Trigonal ZrNbAlC from first principles

The starting structure is a calculated one, made by putting other elements into a structure from the Materials Project or the Crystallography Open Database and relaxing it with the learned potential PET-OMat.

Structure relaxed by r2SCAN in a DFT program. Relaxed separately: the hybrid HSE06 and PBEsol.

Computing times, on virtual CPUs of a shared AMD EPYC server
Method | k-points | One run
r2SCAN | 13×13×3 | 48 s on 1 CPU
PBEsol | 13×13×3 | 24 s on 1 CPU
r2SCAN+D3(BJ)-ATM | 13×13×3 | 70 s on 1 CPU
HSE06 | 11×11×3 | 37 s on 6 CPUs
One run is the wall time to compute the 8-atom cell from scratch, at fixed geometry with those k-points, plus any analysis of its bands, orbitals and charges, which differs between methods.

The formation energy's elemental references include diamond-cubic C. The resistivity is only the part that phonons cause in a perfect, ordered crystal, by the Boltzmann equation with harmonic phonons and no thermal expansion. In tests, half of 74 compounds measured 1.1 to 2 times r2SCAN's value, or 1.2 to 2.1 times PBEsol's, in part from their defects. A quarter measured more, carbides often several times as much, and a few about a third less than was computed. The mean over directions is the inverse of the mean conductivity, and is near a polycrystal's value. HSE06 tends to make a metal's bands too wide and its moments too large, so a GGA is often nearer to measurement.

data_ZrNbAlC
_symmetry_space_group_name_H-M 'P-3m1'
_symmetry_Int_Tables_number 164
_cell_length_a 3.217
_cell_length_b 3.217
_cell_length_c 14.225
_cell_angle_alpha 90
_cell_angle_beta 90
_cell_angle_gamma 120
loop_
_atom_site_label
_atom_site_fract_x
_atom_site_fract_y
_atom_site_fract_z
C1 0 0 0
C2 0 0 0.5
Al1 0.6667 0.3333 0.2594
Zr1 0.3333 0.6667 0.0912
Nb1 0.3333 0.6667 0.4162

Formation energy (eV/atom): r2SCAN gives −0.680, HSE06 gives −0.716, PBEsol gives −0.636
Volume per atom (Å³): r2SCAN gives 15.93, HSE06 gives 15.74, PBEsol gives 15.62
Resistivity from phonons at 300 K (mean over directions), in μΩ cm: r2SCAN gives 38.8, PBEsol gives 34.4
Bulk modulus (GPa): PBEsol gives 154

It has no band gap in r2SCAN, and the states at the Fermi level are mainly Nb d and Zr d. It has none in HSE06 either.

At 0 K, r2SCAN finds no imaginary vibration in a supercell of 400 atoms.